Relaxed structures: In2Ga2AlN5

In In2Ga2AlN5, every In atom was replaced by Sc, Y or Sb. Each began in the structure of In2Ga2AlN5, and the atoms and the lattice relaxed within its symmetry.

Sc2Ga2AlN5 (R3m), relaxed in r2SCAN:
{"group": "R3m", "cell": {"a": 3.262, "c": 40.349}, "sites": [["Al", "3a", 0, 0, 0.002], ["Ga", "3a", 0, 0, 0.2005], ["Ga", "3a", 0, 0, 0.3979], ["N", "3a", 0, 0, 0.0489], ["N", "3a", 0, 0, 0.2488], ["N", "3a", 0, 0, 0.4462], ["N", "3a", 0, 0, 0.6544], ["N", "3a", 0, 0, 0.8514], ["Sc", "3a", 0, 0, 0.6013], ["Sc", "3a", 0, 0, 0.7986]]}

Sc2Ga2AlN5 (R3m), relaxed in PBEsol:
{"group": "R3m", "cell": {"a": 3.256, "c": 40.251}, "sites": [["Al", "3a", 0, 0, 0.0019], ["Ga", "3a", 0, 0, 0.2005], ["Ga", "3a", 0, 0, 0.398], ["N", "3a", 0, 0, 0.0489], ["N", "3a", 0, 0, 0.249], ["N", "3a", 0, 0, 0.4464], ["N", "3a", 0, 0, 0.6541], ["N", "3a", 0, 0, 0.8513], ["Sc", "3a", 0, 0, 0.6013], ["Sc", "3a", 0, 0, 0.7987]]}

Y2Ga2AlN5 (R3m), relaxed in r2SCAN:
{"group": "R3m", "cell": {"a": 3.364, "c": 42.212}, "sites": [["Al", "3a", 0, 0, 0.9957], ["Ga", "3a", 0, 0, 0.6034], ["Ga", "3a", 0, 0, 0.7992], ["N", "3a", 0, 0, 0.1473], ["N", "3a", 0, 0, 0.3425], ["N", "3a", 0, 0, 0.5576], ["N", "3a", 0, 0, 0.7533], ["N", "3a", 0, 0, 0.9511], ["Y", "3a", 0, 0, 0.2021], ["Y", "3a", 0, 0, 0.3978]]}

Y2Ga2AlN5 (R3m), relaxed in PBEsol:
{"group": "R3m", "cell": {"a": 3.353, "c": 42.097}, "sites": [["Al", "3a", 0, 0, 0.004], ["Ga", "3a", 0, 0, 0.2008], ["Ga", "3a", 0, 0, 0.3966], ["N", "3a", 0, 0, 0.049], ["N", "3a", 0, 0, 0.2468], ["N", "3a", 0, 0, 0.4426], ["N", "3a", 0, 0, 0.6573], ["N", "3a", 0, 0, 0.8526], ["Y", "3a", 0, 0, 0.6023], ["Y", "3a", 0, 0, 0.7981]]}

Sb2Ga2AlN5 (R3m), unstable to distortion according to a learned potential, relaxed in PBEsol:
{"group": "R3m", "cell": {"a": 3.203, "c": 46.778}, "sites": [["Al", "3a", 0, 0, 0.0054], ["Ga", "3a", 0, 0, 0.2013], ["Ga", "3a", 0, 0, 0.3926], ["N", "3a", 0, 0, 0.0476], ["N", "3a", 0, 0, 0.2464], ["N", "3a", 0, 0, 0.4356], ["N", "3a", 0, 0, 0.663], ["N", "3a", 0, 0, 0.8603], ["Sb", "3a", 0, 0, 0.6039], ["Sb", "3a", 0, 0, 0.7938]]}

Sc2Ga2AlN5 (R3m), held on the lattice of In2Ga2AlN5, relaxed in r2SCAN:
{"group": "R3m", "cell": {"a": 3.297, "c": 40.829}, "sites": [["Al", "3a", 0, 0, 0.9979], ["Ga", "3a", 0, 0, 0.602], ["Ga", "3a", 0, 0, 0.7994], ["N", "3a", 0, 0, 0.1487], ["N", "3a", 0, 0, 0.3457], ["N", "3a", 0, 0, 0.5538], ["N", "3a", 0, 0, 0.7511], ["N", "3a", 0, 0, 0.9511], ["Sc", "3a", 0, 0, 0.2015], ["Sc", "3a", 0, 0, 0.3988]]}

Sc2Ga2AlN5 (R3m), held on the lattice of In2Ga2AlN5, relaxed in PBEsol:
{"group": "R3m", "cell": {"a": 3.296, "c": 40.768}, "sites": [["Al", "3a", 0, 0, 0.9981], ["Ga", "3a", 0, 0, 0.6019], ["Ga", "3a", 0, 0, 0.7994], ["N", "3a", 0, 0, 0.1488], ["N", "3a", 0, 0, 0.3459], ["N", "3a", 0, 0, 0.5535], ["N", "3a", 0, 0, 0.751], ["N", "3a", 0, 0, 0.9511], ["Sc", "3a", 0, 0, 0.2014], ["Sc", "3a", 0, 0, 0.3988]]}
